Computed properties of MgCoO2 (P4/mmm)

MgCoO2 was modelled from MgFeO2 (P4/mmm; itself made from SrFeO2 by substitution) by replacing Fe by Co.

PBEsol: plane-wave DFT (GPAW), gave the structure
PET-OMat-S: machine-learned potential, relaxed for itself
r2SCAN: meta-GGA DFT (VASP), at the PBEsol geometry

Computing times, on virtual CPUs of a shared server
Method | k-points | One run
PBEsol (GPAW) | 10×10×12 | 2.4 min on 2 CPUs
r2SCAN (VASP) | 10×10×12 | not given
PET-OMat-S | n/a | under 1 s on 1 CPU
One run is the wall time to compute the 4-atom cell from scratch, at fixed geometry with those k-points, plus any analysis of its bands, orbitals and charges, which differs between methods.

A machine-learned potential finds that this structure, once disturbed, distorts and gains at least 173 meV per atom. The density of states is a broadened average over interpolated bands, and can be 20% or more from the value at the Fermi level itself. PBEsol often misses the gap of magnetic compounds like this one. The Fermi velocity is from interpolated bands, which at times puts it 10 to 20% too low. Bulk MgCoO2 was computed with parallel spins. At its relaxed geometry under PBEsol, the lower of two antiparallel starts ends about 90 meV per magnetic atom higher, and no other order was tried.

The crystal is tetragonal (P4/mmm). Its primitive cell in extended XYZ format, in Å:
4
Lattice="3.6883 0 0 0 3.6883 0 0 0 2.8305" pbc="T T T"
O 1.844 0 0
O 0 1.844 0
Mg 1.844 1.844 1.415
Co 0 0 0

Property | Method and value
Formation energy (eV/atom) | PBEsol gives −1.501
Spin moment per atom (μB) | PBEsol gives 0.39, r2SCAN gives 0.38
Volume per atom (Å³) | PBEsol gives 9.63, PET-OMat-S gives 10.03
Bulk modulus (GPa) | PET-OMat-S gives 103
Density of states at E_F (states/eV per atom) | PBEsol gives 0.71, r2SCAN gives 0.37
Mean Fermi velocity (10⁵ m/s) | PBEsol gives 2.7, r2SCAN gives 3.9

It has no band gap in PBEsol, and the states at the Fermi level are mainly Co d.

A sample of this composition has been made, with a cell that fits Fm-3m (Chen et al., 2015).

At 0 K, PET-OMat-S finds it unstable, with imaginary vibration at the zone centre (down to 245i cm⁻¹).